Relaxed structures: In2Ga2Se3Te

In In2Ga2Se3Te, one Se atom in 12 (site 1 of 3) was replaced by As or Bi. All runs used one cell of 32 atoms, in which the atoms and the lattice relaxed.

In2Ga2Se3Te (R3m), relaxed in r2SCAN+D3(BJ):
{"group": "R3m", "cell": {"a": 3.961, "c": 50.067}, "sites": [["Ga", "3a", 0, 0, 0.4462], ["Ga", "3a", 0, 0, 0.942], ["In", "3a", 0, 0, 0.4985], ["In", "3a", 0, 0, 0.994], ["Se", "3a", 0, 0, 0.0915], ["Se", "3a", 0, 0, 0.1909], ["Se", "3a", 0, 0, 0.5873], ["Te", "3a", 0, 0, 0.6919]]}

As substituting for Se (site 1 of 3) in In2Ga2Se3Te (R3m), 1 in 12, relaxed in r2SCAN+D3(BJ):
{"group": "R3m", "cell": {"a": 7.898, "c": 49.753}, "sites": [["As", "3a", 0, 0, 0.4156], ["Ga", "3a", 0, 0, 0.0586], ["Ga", "3a", 0, 0, 0.5535], ["Ga", "9b", 0.0155, 0.5078, 0.0598], ["Ga", "9b", 0.1667, 0.3334, 0.8868], ["In", "3a", 0, 0, 0.0061], ["In", "3a", 0, 0, 0.5009], ["In", "9b", 0.1669, 0.3338, 0.8342], ["In", "9b", 0.1675, 0.3349, 0.3405], ["Se", "3a", 0, 0, 0.8082], ["Se", "3a", 0, 0, 0.9084], ["Se", "9b", 0.0001, 0.5, 0.9084], ["Se", "9b", 0.0006, 0.5003, 0.412], ["Se", "9b", 0.1669, 0.3337, 0.1415], ["Te", "3a", 0, 0, 0.3079], ["Te", "9b", 0.0015, 0.5007, 0.3074]]}

As substituting for Se (site 1 of 3) in In2Ga2Se3Te (R3m), 1 in 12, relaxed in PBE+D3(BJ):
{"group": "R3m", "cell": {"a": 7.923, "c": 48.953}, "sites": [["As", "3a", 0, 0, 0.9173], ["Ga", "3a", 0, 0, 0.0543], ["Ga", "3a", 0, 0, 0.5589], ["Ga", "9b", 0.0168, 0.5084, 0.5602], ["Ga", "9b", 0.1667, 0.3334, 0.3876], ["In", "3a", 0, 0, 0.0007], ["In", "3a", 0, 0, 0.5053], ["In", "9b", 0.167, 0.334, 0.3338], ["In", "9b", 0.1672, 0.3343, 0.8398], ["Se", "3a", 0, 0, 0.307], ["Se", "3a", 0, 0, 0.41], ["Se", "9b", 0.0002, 0.5001, 0.41], ["Se", "9b", 0.0009, 0.5005, 0.913], ["Se", "9b", 0.1671, 0.3342, 0.6403], ["Te", "3a", 0, 0, 0.8061], ["Te", "9b", 0.0017, 0.5009, 0.8057]]}

Bi substituting for Se (site 1 of 3) in In2Ga2Se3Te (R3m), 1 in 12, relaxed in r2SCAN+D3(BJ):
{"group": "R3m", "cell": {"a": 7.964, "c": 50.215}, "sites": [["Bi", "3a", 0, 0, 0.9197], ["Ga", "3a", 0, 0, 0.0544], ["Ga", "3a", 0, 0, 0.5568], ["Ga", "9b", 0.0006, 0.5003, 0.0542], ["Ga", "9b", 0.0051, 0.5025, 0.5581], ["In", "3a", 0, 0, 0.0024], ["In", "3a", 0, 0, 0.5048], ["In", "9b", 0.0014, 0.5007, 0.002], ["In", "9b", 0.1685, 0.3369, 0.8393], ["Se", "3a", 0, 0, 0.3094], ["Se", "3a", 0, 0, 0.4088], ["Se", "9b", 0.0005, 0.5002, 0.9101], ["Se", "9b", 0.0005, 0.5003, 0.4086], ["Se", "9b", 0.1667, 0.3334, 0.6434], ["Te", "3a", 0, 0, 0.8078], ["Te", "9b", 0.0011, 0.5005, 0.8066]]}

Bi substituting for Se (site 1 of 3) in In2Ga2Se3Te (R3m), 1 in 12, relaxed in PBE+D3(BJ):
{"group": "R3m", "cell": {"a": 7.989, "c": 49.398}, "sites": [["Bi", "3a", 0, 0, 0.921], ["Ga", "3a", 0, 0, 0.0555], ["Ga", "3a", 0, 0, 0.5572], ["Ga", "9b", 0.0009, 0.5004, 0.055], ["Ga", "9b", 0.0055, 0.5027, 0.5584], ["In", "3a", 0, 0, 0.0024], ["In", "3a", 0, 0, 0.504], ["In", "9b", 0.0018, 0.5009, 0.0016], ["In", "9b", 0.1688, 0.3375, 0.8385], ["Se", "3a", 0, 0, 0.308], ["Se", "3a", 0, 0, 0.4104], ["Se", "9b", 0.0004, 0.5002, 0.9112], ["Se", "9b", 0.001, 0.5005, 0.4102], ["Se", "9b", 0.167, 0.3341, 0.6422], ["Te", "3a", 0, 0, 0.8062], ["Te", "9b", 0.001, 0.5005, 0.8048]]}
